Computed properties of FeMoSe4Cl (P4/nmm)

FeMoSe4Cl was modelled from FeMoO4Cl (P4/nmm) by replacing O by Se.

How was it computed?
We optimised the atoms and lattice with plane-wave rVV10 in our DFT code, keeping the symmetry. We then ran the hybrid HSE06 (our DFT code) on the result.

Computing times, on virtual CPUs of a shared AMD EPYC server
Method | k-points | One run
rVV10 (our DFT code) | 4×4×5 | 2 min on 2 CPUs
r2SCAN+rVV10 (our DFT code) | 4×4×5 | 59 s on 4 CPUs
HSE06 (our DFT code) | 4×4×5 | 4.6 min on 16 CPUs
sX-LDA (VASP) | 2×2×3 | not given
One run is the wall time to compute the 14-atom cell from scratch, at fixed geometry with those k-points, plus any analysis of its bands, orbitals and charges, which differs between methods.

A machine-learned potential finds that this structure, once disturbed, distorts and gains at least 51 meV per atom. HSE06 tends to make a metal's bands too wide and its moments too large, so a GGA is often nearer to measurement. The density of states is a broadened average over interpolated bands, and can be 20% or more from the value at the Fermi level itself. Bulk FeMoSe4Cl was computed with one antiparallel order, which can lower its symmetry. At its relaxed geometry under rVV10, the parallel order ends within 15 meV per magnetic atom, so the true order is left open. The geometry comes from the rVV10 functional, which tends to make lattice constants too large, by up to about 3%.

What does the calculation predict?
Method | Formation energy (eV/atom) | Volume per atom (Å³) | Density of states within 0.4 eV of E_F (states/eV per atom)
rVV10 | −0.109 | 28.02 | 0.71
HSE06 | n/a | n/a | 0.32

It has no band gap in rVV10, and the states at the Fermi level are mainly Se p and Fe d. It has none in HSE06 either. Local-orbital LDA in the program CP2K has no result, as it didn't converge within the allowed steps. PBEsol+DMFT in the program w2dynamics has no result, as it moved more charge than its fixed density allows.

What is known of its stability?
At 0 K, rVV10 finds it unstable, with imaginary vibration at the zone centre (down to 45i cm⁻¹).

Where are the atoms?
The crystal is tetragonal (P4/nmm). Its primitive cell in extended XYZ format, in Å:
14
Lattice="8.4383 0 0 0 8.4383 0 0 0 5.5093" pbc="T T T"
Se 4.219 2.439 1.529
Se 0 1.78 3.98
Se 1.781 0 1.529
Se 2.439 4.219 3.98
Se 4.219 6 1.529
Se 0 6.658 3.98
Se 6.658 0 1.529
Se 6 4.219 3.98
Cl 4.219 0 4.071
Cl 0 4.219 1.438
Fe 4.219 0 1.836
Fe 0 4.219 3.673
Mo 0 0 0
Mo 4.219 4.219 0